BaSr2Ga (P4/mmm)

This crystal was modelled from BaSr2Zn (P4/mmm) by replacing Zn by Ga.

Method
PBEsol: plane-wave DFT (our DFT code), gave the structure
HSE06: hybrid DFT (our DFT code), relaxed for itself

Computing times, on virtual CPUs of a shared AMD EPYC server
Method | k-points | One run
PBEsol (our DFT code) | 10×10×4 | 26 s on 1 CPU
r2SCAN (our DFT code) | 10×10×4 | 41 s on 1 CPU
HSE06 (our DFT code) | 8×8×3 | 46 s on 2 CPUs
One run is the wall time to compute the 4-atom cell from scratch, at fixed geometry with those k-points, plus any analysis of its bands, orbitals and charges, which differs between methods.

The plasma energy is the unscreened one, from the bands' slopes on the Fermi surface, which was sampled on a fine grid of its own, and not on the k-mesh. It is not the plasmon's energy, which is shifted by transitions between bands. Among metals that have been measured, Drude fits to optical data mostly come within 10% of such values for simple and noble metals. They are up to about 40% lower for transition metals and their compounds, and lower still for strongly correlated ones. The mean over directions is a root mean square. The product ρλ of resistivity and mean free path follows from the Fermi surface alone, which was sampled on a fine grid of its own, and not on the k-mesh. It assumes one mean free path λ for all electrons, and gives neither ρ nor λ by itself. The smaller it is, the less resistivity a thin film's or wire's surfaces add. As a guide to real films it is rough: among metals that have been measured, fits to resistivity against thickness match it for some, and are larger for most, at times tenfold. The mean over directions is a harmonic one, and can be far from the value in any one direction: here the values in the basal plane and along c differ by a factor of up to 1.6. HSE06 tends to make a metal's bands too wide and its moments too large, so a GGA is often nearer to measurement.

Properties
Property | PBEsol | HSE06
Formation energy (eV/atom) | −0.173 | −0.158
Volume per atom (Å³) | 40.62 | 44.53
Drude plasma energy (mean over directions), in eV | 2.84 | n/a
Resistivity times mean free path, ρλ (mean over directions), in 10⁻¹⁶ Ω m² | 22.6 | n/a

It has no band gap in PBEsol. It has none in HSE06 either.

Stability
At 0 K, PBEsol finds an imaginary vibration in a supercell of 288 atoms, which may only come from too few k-points, though PBEsol in the program VASP finds no imaginary vibration at the zone centre.

Structure
The crystal is tetragonal (P4/mmm). Its primitive cell in JSON:
{"lattice_angstrom": [[3.9273, 0.0, 0.0], [0.0, 3.9273, 0.0], [0.0, 0.0, 10.5343]], "species": ["Ga", "Sr", "Sr", "Ba"], "fractional": [[0.0, 0.0, 0.5], [0.5, 0.5, 0.3266], [0.5, 0.5, 0.6734], [0.0, 0.0, 0.0]]}